Relaxed structures: Al6WO12

In Al6WO12, every W atom was replaced by Mo or Te. Each began in the structure of Al6WO12, and the atoms and the lattice relaxed within its symmetry.

Al6WO12 (R-3), relaxed in PBEsol (VASP):
{"group": "R-3", "cell": {"a": 8.623, "c": 8.056}, "sites": [["Al", "18f", 0.0174, 0.2387, 0.6347], ["O", "18f", 0.0009, 0.1857, 0.87], ["O", "18f", 0.0101, 0.2068, 0.3862], ["W", "3a", 0, 0, 0]]}
